Relaxed structures: KCuS

Films of KCuS with (001) faces were cut to different thicknesses. Each has the bulk's composition, and bare surfaces. The in-plane lattice was held at the bulk's, and all atoms relaxed.

KCuS (Pnma), relaxed in PBEsol:
{"group": "Pnma", "cell": {"a": 10.665, "b": 5.2, "c": 6.214}, "sites": [["Cu", "4a", 0, 0, 0], ["K", "4c", 0.1537, 0.25, 0.4815], ["S", "4c", 0.0893, 0.75, 0.2247]]}

KCuS (Pnma), relaxed in r2SCAN+D3(BJ)-ATM:
{"group": "Pnma", "cell": {"a": 10.671, "b": 5.228, "c": 6.157}, "sites": [["Cu", "4a", 0, 0, 0], ["K", "4c", 0.1547, 0.25, 0.4807], ["S", "4c", 0.0895, 0.75, 0.227]]}

The (001) surface of KCuS (Pnma), 6.2 Å film, relaxed in HSE06:
12
Lattice="10.752 0 0 0 5.3733 0 0 0 18.9045" pbc="T T F"
K 8.366 1.343 7.468
K 2.99 4.03 7.468
S 5.16 1.343 7.768
S 10.536 4.03 7.768
Cu 5.29 0 9.452
Cu 10.666 0 9.452
Cu 5.29 2.687 9.452
Cu 10.666 2.687 9.452
S 10.536 1.343 11.137
S 5.16 4.03 11.137
K 2.99 1.343 11.436
K 8.366 4.03 11.436

The (001) surface of KCuS (Pnma), 6.2 Å film, relaxed in PBEsol:
12
Lattice="10.6641 0 0 0 5.2 0 0 0 18.9045" pbc="T T F"
K 8.289 1.3 7.534
K 2.956 3.9 7.534
S 5.119 1.3 7.762
S 10.451 3.9 7.762
Cu 5.254 0 9.452
Cu 10.586 0 9.452
Cu 5.254 2.6 9.452
Cu 10.586 2.6 9.452
S 10.451 1.3 11.143
S 5.119 3.9 11.143
K 2.956 1.3 11.37
K 8.288 3.9 11.37

The (001) surface of KCuS (Pnma), 6.2 Å film, relaxed in r2SCAN:
12
Lattice="10.7742 0 0 0 5.2449 0 0 0 18.9045" pbc="T T F"
K 8.378 1.311 7.508
K 2.991 3.934 7.508
S 5.167 1.311 7.76
S 10.554 3.934 7.76
Cu 5.31 0 9.452
Cu 10.697 0 9.452
Cu 5.31 2.622 9.452
Cu 10.697 2.622 9.452
S 10.554 1.311 11.144
S 5.167 3.934 11.144
K 2.991 1.311 11.397
K 8.378 3.934 11.397

The (001) surface of KCuS (Pnma), 6.2 Å film, relaxed in r2SCAN+D3(BJ)-ATM:
12
Lattice="10.6112 0 0 0 5.2296 0 0 0 18.9045" pbc="T T F"
K 8.255 1.307 7.499
K 2.949 3.922 7.499
S 5.079 1.307 7.759
S 10.385 3.922 7.759
Cu 5.235 0 9.452
Cu 10.541 0 9.452
Cu 5.235 2.615 9.452
Cu 10.541 2.615 9.452
S 10.385 1.307 11.145
S 5.079 3.922 11.145
K 2.949 1.307 11.406
K 8.255 3.922 11.406

The (001) surface of KCuS (Pnma), 9.3 Å film, relaxed in HSE06:
18
Lattice="10.752 0 0 0 5.3733 0 0 0 22.0131" pbc="T T F"
S 0.46 4.03 6.844
K 7.218 1.343 7.72
Cu 10.349 0.01 8.237
Cu 10.349 2.677 8.237
K 3.074 4.03 8.383
S 4.61 1.343 9.478
S 9.434 1.343 9.69
K 1.623 1.343 10.87
Cu 5.376 0 11.007
Cu 5.376 2.687 11.007
K 9.129 4.03 11.143
S 1.318 4.03 12.323
S 6.142 4.03 12.535
K 7.678 1.343 13.63
Cu 0.403 2.697 13.777
Cu 0.403 5.363 13.777
K 3.534 4.03 14.294
S 10.292 1.343 15.169

The (001) surface of KCuS (Pnma), 9.3 Å film, relaxed in PBEsol:
18
Lattice="10.6641 0 0 0 5.2 0 0 0 22.0131" pbc="T T F"
S 0.435 3.9 6.856
K 7.231 1.3 7.754
Cu 10.275 0.002 8.293
Cu 10.275 2.598 8.293
K 3.029 3.9 8.427
S 4.608 1.3 9.457
S 9.38 1.3 9.755
K 1.647 1.3 10.834
Cu 5.332 0 11.007
Cu 5.332 2.6 11.007
K 9.017 3.9 11.179
S 1.284 3.9 12.258
S 6.056 3.9 12.556
K 7.635 1.3 13.586
Cu 0.389 2.602 13.72
Cu 0.389 5.198 13.72
K 3.433 3.9 14.259
S 10.229 1.3 15.157

The (001) surface of KCuS (Pnma), 9.3 Å film, relaxed in r2SCAN:
18
Lattice="10.7742 0 0 0 5.2449 0 0 0 22.0131" pbc="T T F"
S 0.402 3.934 6.889
K 7.282 1.311 7.711
Cu 10.334 0.001 8.316
Cu 10.334 2.621 8.316
K 3.046 3.934 8.447
S 4.649 1.311 9.457
S 9.423 1.311 9.771
K 1.649 1.311 10.786
Cu 5.387 0 11.007
Cu 5.387 2.622 11.007
K 9.125 3.934 11.227
S 1.351 3.934 12.242
S 6.125 3.934 12.556
K 7.728 1.311 13.567
Cu 0.44 2.623 13.697
Cu 0.44 5.244 13.697
K 3.493 3.934 14.302
S 10.373 1.311 15.124

The (001) surface of KCuS (Pnma), 9.3 Å film, relaxed in r2SCAN+D3(BJ)-ATM:
18
Lattice="10.6112 0 0 0 5.2296 0 0 0 22.0131" pbc="T T F"
S 0.329 3.922 6.947
K 7.16 1.307 7.679
Cu 10.119 0 8.388
Cu 10.119 2.615 8.388
K 2.967 3.922 8.528
S 4.58 1.307 9.449
S 9.207 1.307 9.843
K 1.631 1.307 10.742
Cu 5.306 0 11.007
Cu 5.306 2.615 11.007
K 8.98 3.922 11.271
S 1.404 3.922 12.17
S 6.031 3.922 12.564
K 7.644 1.307 13.486
Cu 0.492 0 13.625
Cu 0.492 2.614 13.625
K 3.451 3.922 14.334
S 10.282 1.307 15.066

The (001) surface of KCuS (Pnma), 12.4 Å film, relaxed in HSE06:
24
Lattice="10.752 0 0 0 5.3733 0 0 0 25.1217" pbc="T T F"
S 0.239 4.03 6.684
K 3.1 4.03 7.824
K 7.61 1.343 7.864
Cu 10.595 0.003 8.277
Cu 10.595 2.684 8.277
S 4.569 1.343 9.082
S 10.007 1.343 9.874
Cu 5.468 0.002 10.519
Cu 5.468 2.685 10.519
K 9.349 4.03 11.145
K 1.909 1.343 11.468
S 6.353 4.03 11.955
S 0.977 4.03 13.166
K 7.285 1.343 13.654
K 3.973 4.03 13.977
Cu 0.092 0.002 14.603
Cu 0.092 2.685 14.603
S 4.631 1.343 15.248
S 9.945 1.343 16.04
Cu 5.219 0.003 16.844
Cu 5.219 2.684 16.844
K 2.234 1.343 17.258
K 8.476 4.03 17.297
S 5.615 4.03 18.438

The (001) surface of KCuS (Pnma), 12.4 Å film, relaxed in PBEsol:
24
Lattice="10.6641 0 0 0 5.2 0 0 0 25.1217" pbc="T T F"
S 0.206 3.9 6.681
K 7.569 1.3 7.942
K 3.029 3.9 7.927
Cu 10.515 2.603 8.303
Cu 10.515 5.197 8.303
S 4.529 1.3 9.109
S 9.978 1.3 9.914
Cu 5.419 0.002 10.556
Cu 5.419 2.598 10.556
K 9.236 3.9 11.157
K 1.945 1.3 11.459
S 6.288 3.9 12.006
S 0.956 3.9 13.116
K 7.277 1.3 13.662
K 3.904 3.9 13.964
Cu 0.087 0.002 14.565
Cu 0.087 2.598 14.565
S 4.646 1.3 15.208
S 9.861 1.3 16.013
Cu 5.183 2.603 16.819
Cu 5.183 5.197 16.819
K 2.237 1.3 17.18
K 8.361 3.9 17.194
S 5.538 3.9 18.441

The (001) surface of KCuS (Pnma), 12.4 Å film, relaxed in r2SCAN:
24
Lattice="10.7742 0 0 0 5.2449 0 0 0 25.1217" pbc="T T F"
S 0.141 3.934 6.675
K 7.66 1.311 7.908
K 3.035 3.934 7.869
Cu 10.613 2.63 8.311
Cu 10.613 5.237 8.311
S 4.554 1.311 9.088
S 10.1 1.311 9.928
Cu 5.475 0.002 10.519
Cu 5.475 2.62 10.519
K 9.378 3.934 11.194
K 1.992 1.311 11.488
S 6.384 3.934 11.946
S 0.997 3.934 13.175
K 7.379 1.311 13.634
K 3.991 3.934 13.928
Cu 0.088 0.002 14.603
Cu 0.088 2.62 14.603
S 4.713 1.311 15.194
S 9.941 1.311 16.034
Cu 5.226 2.63 16.811
Cu 5.226 5.237 16.811
K 2.273 1.311 17.214
K 8.422 3.934 17.253
S 5.528 3.934 18.447

The (001) surface of KCuS (Pnma), 12.4 Å film, relaxed in r2SCAN+D3(BJ)-ATM:
24
Lattice="10.6112 0 0 0 5.2296 0 0 0 25.1217" pbc="T T F"
S 10.608 3.922 6.722
K 7.579 1.307 7.881
K 2.943 3.922 7.889
Cu 10.442 2.625 8.382
Cu 10.442 5.219 8.382
S 4.481 1.307 9.049
S 10.023 1.307 10.019
Cu 5.395 0.003 10.486
Cu 5.395 2.611 10.486
K 9.243 3.922 11.211
K 2.059 1.307 11.575
S 6.28 3.922 11.926
S 0.974 3.922 13.196
K 7.365 1.307 13.547
K 3.937 3.922 13.911
Cu 0.089 0.003 14.636
Cu 0.089 2.611 14.636
S 4.718 1.307 15.103
S 9.787 1.307 16.073
Cu 5.136 2.625 16.74
Cu 5.136 5.219 16.74
K 2.273 1.307 17.241
K 8.249 3.922 17.233
S 5.303 3.922 18.4

The (001) surface of KCuS (Pnma), 15.5 Å film, relaxed in HSE06:
30
Lattice="10.752 0 0 0 5.3733 0 0 0 28.2304" pbc="T T F"
S 0.05 4.03 6.841
K 7.429 1.343 7.856
K 2.93 4.03 7.884
Cu 10.352 0.002 8.424
Cu 10.352 2.684 8.424
S 4.457 1.343 9.08
S 9.689 1.343 9.99
Cu 5.219 2.688 10.597
Cu 5.219 5.372 10.597
K 1.802 1.343 11.263
K 9.104 4.03 11.345
S 5.957 4.03 12.124
S 1.24 4.03 12.977
K 6.857 1.343 13.63
Cu 0 0 14.115
Cu 0 2.687 14.115
K 3.895 4.03 14.6
S 9.512 1.343 15.254
S 4.795 1.343 16.106
K 1.648 1.343 16.885
K 8.95 4.03 16.968
Cu 5.533 0.002 17.633
Cu 5.533 2.685 17.633
S 1.063 4.03 18.24
S 6.295 4.03 19.15
Cu 0.4 2.689 19.806
Cu 0.4 5.371 19.806
K 7.822 1.343 20.346
K 3.323 4.03 20.375
S 10.702 1.343 21.39

The (001) surface of KCuS (Pnma), 15.5 Å film, relaxed in PBEsol:
30
Lattice="10.6641 0 0 0 5.2 0 0 0 28.2304" pbc="T T F"
S 0.034 3.9 6.896
K 7.463 1.3 7.947
K 2.894 3.9 7.993
Cu 10.32 2.606 8.518
Cu 10.32 5.194 8.518
S 4.472 1.3 9.074
S 9.706 1.3 10.099
Cu 5.2 0.001 10.61
Cu 5.2 2.599 10.61
K 1.877 1.3 11.305
K 9.041 3.9 11.433
S 5.892 3.9 12.156
S 1.267 3.9 12.999
K 6.804 1.3 13.612
Cu 0 0 14.115
Cu 0 2.6 14.115
K 3.86 3.9 14.619
S 9.397 1.3 15.231
S 4.772 1.3 16.074
K 1.623 1.3 16.798
K 8.787 3.9 16.925
Cu 5.464 2.601 17.62
Cu 5.464 5.199 17.62
S 0.958 3.9 18.131
S 6.192 3.9 19.157
Cu 0.344 0.006 19.713
Cu 0.344 2.594 19.713
K 7.77 1.3 20.237
K 3.201 3.9 20.283
S 10.63 1.3 21.335

The (001) surface of KCuS (Pnma), 15.5 Å film, relaxed in r2SCAN:
30
Lattice="10.7742 0 0 0 5.2449 0 0 0 28.2304" pbc="T T F"
S 10.702 3.934 6.894
K 7.512 1.311 7.881
K 2.86 3.934 7.921
Cu 10.363 2.633 8.53
Cu 10.363 5.234 8.53
S 4.47 1.311 9.025
S 9.757 1.311 10.112
Cu 5.211 0.001 10.561
Cu 5.211 2.621 10.561
K 1.881 1.311 11.291
K 9.109 3.934 11.473
S 5.91 3.934 12.109
S 1.292 3.934 13.023
K 6.855 1.311 13.575
Cu 0 0 14.115
Cu 0 2.622 14.115
K 3.92 3.934 14.656
S 9.483 1.311 15.207
S 4.865 1.311 16.121
K 1.665 1.311 16.758
K 8.893 3.934 16.939
Cu 5.563 2.624 17.67
Cu 5.563 5.244 17.67
S 1.017 3.934 18.118
S 6.304 3.934 19.206
Cu 0.411 0.01 19.701
Cu 0.411 2.612 19.701
K 7.914 1.311 20.31
K 3.262 3.934 20.349
S 0.072 1.311 21.336

The (001) surface of KCuS (Pnma), 15.5 Å film, relaxed in r2SCAN+D3(BJ)-ATM:
30
Lattice="10.6112 0 0 0 5.2296 0 0 0 28.2304" pbc="T T F"
S 10.351 3.922 7.043
K 7.388 1.307 7.9
K 2.713 3.922 7.99
Cu 10.124 2.631 8.706
Cu 10.124 5.213 8.706
S 4.355 1.307 9.006
S 9.567 1.307 10.296
Cu 5.079 0.001 10.55
Cu 5.079 2.614 10.55
K 1.886 1.307 11.366
K 8.909 3.922 11.602
S 5.73 3.922 12.118
S 1.316 3.922 13.054
K 6.733 1.307 13.494
Cu 0 0 14.115
Cu 0 2.615 14.115
K 3.878 3.922 14.736
S 9.295 1.307 15.176
S 4.881 1.307 16.113
K 1.702 1.307 16.629
K 8.725 3.922 16.865
Cu 5.532 2.616 17.681
Cu 5.532 5.229 17.681
S 1.044 3.922 17.934
S 6.256 3.922 19.225
Cu 0.488 0.017 19.524
Cu 0.488 2.598 19.524
K 7.898 1.307 20.241
K 3.224 3.922 20.33
S 0.26 1.307 21.187
